Crystal record: KYSiSe2S2 (P21)

KYSiSe2S2 was built from KYSiS4 (P21) by replacing 50% of the S by Se in an ordered pattern.

We optimised the atoms and lattice with plane-wave HSE06 in VASP, keeping the symmetry. We then ran G0W0@r2SCAN (VASP) on the result.

Computing times, on virtual CPUs of a shared Intel Xeon server
Method | k-points | One run
HSE06 (VASP) | 3×3×2 | 11 min on 16 CPUs
r2SCAN (VASP) | 5×4×3 | 2.7 min on 6 CPUs
MVS (VASP) | 5×4×3 | 3 min on 4 CPUs
r2SCAN50 (VASP) | 3×2×2 | 7.2 min on 12 CPUs
G0W0@r2SCAN (VASP) | 2×2×2 | 17 min on 16 CPUs
evGW@r2SCAN (VASP) | 2×2×2 | 31 min on 16 CPUs
One run is the wall time to compute the 14-atom cell from scratch, at fixed geometry with those k-points, plus any analysis of its bands, orbitals and charges, which differs between methods. Semilocal runs correct the energies, forces and stresses of HSE06 (VASP) for a coarse k-mesh, and a single run's time leaves them out.

The G0W0@r2SCAN gap is rough, as its basis and k-mesh aren't fully converged. The formation energy's elemental references include the S8 molecule. The HSE06 k-mesh is coarse, which can put its gap about 0.05 eV off.

The crystal is monoclinic (P21). Its primitive cell in fractional coordinates:
a, b, c = 6.54, 6.766, 8.995 Å; α, β, γ = 90°, 109.42°, 90°
Si 0.2873 0.4803 0.1692
Si 0.7127 0.9803 0.8308
S 0.0706 0.4261 0.9391
S 0.9294 0.9261 0.0609
S 0.4707 0.7604 0.7925
S 0.5293 0.2604 0.2075
Se 0.0985 0.4787 0.3366
Se 0.9015 0.9787 0.6634
Se 0.4905 0.7605 0.2067
Se 0.5095 0.2605 0.7933
K 0.2327 0.9877 0.4344
K 0.7673 0.4877 0.5656
Y 0.2657 0.0303 0.9516
Y 0.7343 0.5303 0.0484

At 0 K, the machine-learned potential MACE-MPA-0 finds no imaginary vibration in a supercell of 56 atoms. Its HSE06 energy of mixing from KYSiS4 and KYSiSe4 in the P21 structure is +4 meV/atom.

Band gap (eV): HSE06 gives 3.48, G0W0@r2SCAN gives 4.13
Formation energy (eV/atom): HSE06 gives −1.485
Volume per atom (Å³): HSE06 gives 26.81

In HSE06 the gap is direct. evGW@r2SCAN tends to overestimate gaps. The self-consistent evGW@r2SCAN in the program VASP gives a band gap of 4.52 eV. r2SCAN50 typically makes a semiconductor's gap 2.2 eV too wide. The hybrid r2SCAN50 in the program VASP disagrees on the band gap, giving 6.05 eV. Local-orbital LDA in the program SIESTA disagrees on the band gap, giving 2.33 eV.